Relaxed structures: AuCuSi

In AuCuSi, every Au atom was replaced by Zn, Ag or Cd. Each began in the structure of AuCuSi, and the atoms and the lattice relaxed within its symmetry.

AuCuSi (F-43m), relaxed in LDA (VASP):
{"group": "F-43m", "cell": {"a": 5.679}, "sites": [["Au", "4b", 0, 0, 0.5], ["Cu", "4a", 0, 0, 0], ["Si", "4c", 0.25, 0.25, 0.25]]}

AuCuSi (F-43m), relaxed in SCAN+rVV10 (VASP):
{"group": "F-43m", "cell": {"a": 5.669}, "sites": [["Au", "4b", 0, 0, 0.5], ["Cu", "4a", 0, 0, 0], ["Si", "4c", 0.25, 0.25, 0.25]]}

AuCuSi (F-43m), relaxed in r2SCAN+D3(BJ) (GPAW):
{"group": "F-43m", "cell": {"a": 5.731}, "sites": [["Au", "4b", 0, 0, 0.5], ["Cu", "4a", 0, 0, 0], ["Si", "4c", 0.25, 0.25, 0.25]]}

ZnCuSi (F-43m), relaxed in PBEsol (our DFT code):
{"group": "F-43m", "cell": {"a": 5.616}, "sites": [["Cu", "4a", 0, 0, 0], ["Si", "4c", 0.25, 0.25, 0.25], ["Zn", "4b", 0, 0, 0.5]]}

ZnCuSi (F-43m), relaxed in LDA (VASP):
{"group": "F-43m", "cell": {"a": 5.569}, "sites": [["Cu", "4a", 0, 0, 0], ["Si", "4c", 0.25, 0.25, 0.25], ["Zn", "4b", 0, 0, 0.5]]}

ZnCuSi (F-43m), relaxed in SCAN+rVV10 (VASP):
{"group": "F-43m", "cell": {"a": 5.594}, "sites": [["Cu", "4a", 0, 0, 0], ["Si", "4c", 0.25, 0.25, 0.25], ["Zn", "4b", 0, 0, 0.5]]}

ZnCuSi (F-43m), relaxed in r2SCAN+D3(BJ) (GPAW):
{"group": "F-43m", "cell": {"a": 5.61}, "sites": [["Cu", "4a", 0, 0, 0], ["Si", "4c", 0.25, 0.25, 0.25], ["Zn", "4b", 0, 0, 0.5]]}

AgCuSi (F-43m), relaxed in PBEsol (our DFT code):
{"group": "F-43m", "cell": {"a": 5.728}, "sites": [["Ag", "4b", 0, 0, 0.5], ["Cu", "4a", 0, 0, 0], ["Si", "4c", 0.25, 0.25, 0.25]]}

AgCuSi (F-43m), relaxed in LDA (VASP):
{"group": "F-43m", "cell": {"a": 5.68}, "sites": [["Ag", "4b", 0, 0, 0.5], ["Cu", "4a", 0, 0, 0], ["Si", "4c", 0.25, 0.25, 0.25]]}

AgCuSi (F-43m), relaxed in SCAN+rVV10 (VASP):
{"group": "F-43m", "cell": {"a": 5.709}, "sites": [["Ag", "4b", 0, 0, 0.5], ["Cu", "4a", 0, 0, 0], ["Si", "4c", 0.25, 0.25, 0.25]]}

AgCuSi (F-43m), relaxed in r2SCAN+D3(BJ) (GPAW):
{"group": "F-43m", "cell": {"a": 5.742}, "sites": [["Ag", "4b", 0, 0, 0.5], ["Cu", "4a", 0, 0, 0], ["Si", "4c", 0.25, 0.25, 0.25]]}

CdCuSi (F-43m), relaxed in PBEsol (our DFT code):
{"group": "F-43m", "cell": {"a": 5.911}, "sites": [["Cd", "4b", 0, 0, 0.5], ["Cu", "4a", 0, 0, 0], ["Si", "4c", 0.25, 0.25, 0.25]]}

CdCuSi (F-43m), relaxed in LDA (VASP):
{"group": "F-43m", "cell": {"a": 5.864}, "sites": [["Cd", "4b", 0, 0, 0.5], ["Cu", "4a", 0, 0, 0], ["Si", "4c", 0.25, 0.25, 0.25]]}

CdCuSi (F-43m), relaxed in SCAN+rVV10 (VASP):
{"group": "F-43m", "cell": {"a": 5.911}, "sites": [["Cd", "4b", 0, 0, 0.5], ["Cu", "4a", 0, 0, 0], ["Si", "4c", 0.25, 0.25, 0.25]]}

CdCuSi (F-43m), relaxed in r2SCAN+D3(BJ) (GPAW):
{"group": "F-43m", "cell": {"a": 5.919}, "sites": [["Cd", "4b", 0, 0, 0.5], ["Cu", "4a", 0, 0, 0], ["Si", "4c", 0.25, 0.25, 0.25]]}

ZnCuSi (F-43m), held on the lattice of AuCuSi, relaxed in r2SCAN (our DFT code):
{"group": "F-43m", "cell": {"a": 5.743}, "sites": [["Cu", "4a", 0, 0, 0], ["Si", "4c", 0.25, 0.25, 0.25], ["Zn", "4b", 0, 0, 0.5]]}

ZnCuSi (F-43m), held on the lattice of AuCuSi, relaxed in PBEsol (our DFT code):
{"group": "F-43m", "cell": {"a": 5.715}, "sites": [["Cu", "4a", 0, 0, 0], ["Si", "4c", 0.25, 0.25, 0.25], ["Zn", "4b", 0, 0, 0.5]]}

ZnCuSi (F-43m), held on the lattice of AuCuSi, relaxed in LDA (VASP):
{"group": "F-43m", "cell": {"a": 5.679}, "sites": [["Cu", "4a", 0, 0, 0], ["Si", "4c", 0.25, 0.25, 0.25], ["Zn", "4b", 0, 0, 0.5]]}

ZnCuSi (F-43m), held on the lattice of AuCuSi, relaxed in SCAN+rVV10 (VASP):
{"group": "F-43m", "cell": {"a": 5.669}, "sites": [["Cu", "4a", 0, 0, 0], ["Si", "4c", 0.25, 0.25, 0.25], ["Zn", "4b", 0, 0, 0.5]]}

ZnCuSi (F-43m), held on the lattice of AuCuSi, relaxed in r2SCAN+D3(BJ) (GPAW):
{"group": "F-43m", "cell": {"a": 5.731}, "sites": [["Cu", "4a", 0, 0, 0], ["Si", "4c", 0.25, 0.25, 0.25], ["Zn", "4b", 0, 0, 0.5]]}
